Crystal record: Gd2Pd2Ge (Fdd2)

The starting structure is that of Ca2Pd2Ge (Fdd2), with Ca replaced by Gd.

Method
VASP relaxed the atoms and the lattice in PBE+U, with PBE PAW potentials (Ge_d, Pd, Gd), a 520 eV cutoff, Gaussian smearing of 0.1 eV, U = 6 eV on Gd f and 6×6×6 k-points along the computed cell's own vectors. The spins are collinear and spin–orbit coupling is left out, so no moment has an orbital part. An atom's moment is the part within a sphere round it, so the atoms' moments needn't add up to the cell's. In a test, a search of spin orders like the one below ended with antiparallel spins for three in four known antiferromagnets, and with parallel ones for seven in eight ferromagnets.

Computing times, on virtual CPUs of a shared Intel Xeon server
Method | k-points | Work | Runs | Total CPU time
PBE+U (VASP) | 6×6×6 | 1 cell of 10 atoms, relaxed | 6 | 42 h
A total includes any relaxation, mostly from another method's geometry, and further runs for band edges, spin states, other properties or references, whose cells and meshes can differ.

The PBE+U formation energy is against the pure elements, each relaxed by the same method, and has no fitted corrections. In a test on known compounds, such values lay typically 0.05 eV per atom from measured enthalpies, and over 0.18 in one case of ten. It doesn't show whether the crystal is stable against other compounds.

Structure
The crystal is orthorhombic, Fdd2 (No. 43), with a = 9.839 Å, b = 15.551 Å, c = 5.599 Å. These and the sites are of the conventional cell, and the computed one has 10 atoms.

Element | Site | Position | Spin moment in PBE+U (μB)
Ge | 8a | 0, 0, 0.3258 | 0.00
Pd | 16b | 0.0779, 0.1249, 0.6078 | 0.02
Gd | 16b | 0.0842, 0.2008, 0.1039 | 7.02

Results
Net spin moment of the 10-atom cell: PBE+U gives 30.31 μB
Formation energy: PBE+U gives −0.815 eV/atom
Volume: PBE+U gives 21.42 Å³ per atom

In PBE+U the state given has parallel spins, and no gap or one of under 0.1 eV. Its spins started with sizes of 7 μB on Gd. The crystal was first relaxed from a start with parallel spins, and two other patterns of signs were then tried at that geometry. The first state is the one given. The nearest other had antiparallel spins that cancel, and lay 22 meV per atom of Gd above it. An order that wasn't tried may lie lower. The relaxation kept the symmetry of the atoms and their starting spins. Any distortions of under 0.02 Å were then averaged out.